Relaxed structures: TiTaRu2

In TiTaRu2, every Ta atom was replaced by Al or Nb. Each began in the structure of TiTaRu2, and the atoms and the lattice relaxed within its symmetry.

TiAlRu2 (Fm-3m), relaxed in PBE (GPAW):
{"group": "Fm-3m", "cell": {"a": 6.091}, "sites": [["Al", "4a", 0, 0, 0], ["Ru", "8c", 0.25, 0.25, 0.25], ["Ti", "4b", 0, 0, 0.5]]}
